Computed properties of Na2Li2PbSb2 (R-3m)

The starting structure is a calculated one from the Alexandria database (agm004544170).

Structure relaxed by HSE06 in our DFT code. Also run on that structure: the hybrid HISS+SOC (our DFT code). Relaxed separately: r2SCAN (our DFT code).

Computing times, on virtual CPUs of a shared Intel Xeon server
Method | k-points | One run
HSE06 (our DFT code) | 6×6×6 | 85 s on 4 CPUs
HSE06 (VASP) | 3×3×3 | not given
r2SCAN (our DFT code) | 6×6×6 | 75 s on 1 CPU
MS2 (VASP) | 6×6×6 | not given
TASK (VASP) | 6×6×6 | not given
HISS+SOC (our DFT code) | 3×3×3 | 4.1 min on 2 CPUs
One run is the wall time to compute the 7-atom cell from scratch, at fixed geometry with those k-points, plus any analysis of its bands, orbitals and charges, which differs between methods. Semilocal runs correct the energies, forces and stresses of HSE06 (VASP) and HISS+SOC (our DFT code) for a coarse k-mesh, and a single run's time leaves them out.

HISS is a doubly range-separated hybrid on PBE, with exact exchange only at middle range.

Property | Method and value
Band gap (eV) | HSE06 gives 1.11, r2SCAN gives 1.00, HISS+SOC gives 0.71
Formation energy (eV/atom) | HSE06 gives −0.484, r2SCAN gives −0.524
Volume per atom (Å³) | HSE06 gives 25.71, r2SCAN gives 25.83
Harmonic-mean electron mass (m_e) | HISS+SOC gives 0.299
Harmonic-mean hole mass (m_e) | r2SCAN gives 0.47, HISS+SOC gives 0.46

In HSE06 the gap is indirect. TASK in the program VASP disagrees on the band gap, giving 1.58 eV. Local-orbital optB88-vdW in the program CP2K disagrees on the harmonic-mean electron mass, giving 0.190 m_e.

At 0 K, PBEsol in our DFT code finds no imaginary vibration at the zone centre, though the machine-learned potential PET-MAD-S 1.6+D3(BJ) finds a vibration that is very soft or unstable.

data_Na2Li2PbSb2
_symmetry_space_group_name_H-M 'R-3m'
_symmetry_Int_Tables_number 166
_cell_length_a 4.943
_cell_length_b 4.943
_cell_length_c 25.516
_cell_angle_alpha 90
_cell_angle_beta 90
_cell_angle_gamma 120
loop_
_atom_site_label
_atom_site_fract_x
_atom_site_fract_y
_atom_site_fract_z
Li1 0 0 0.383
Na1 0 0 0.1318
Sb1 0 0 0.2597
Pb1 0 0 0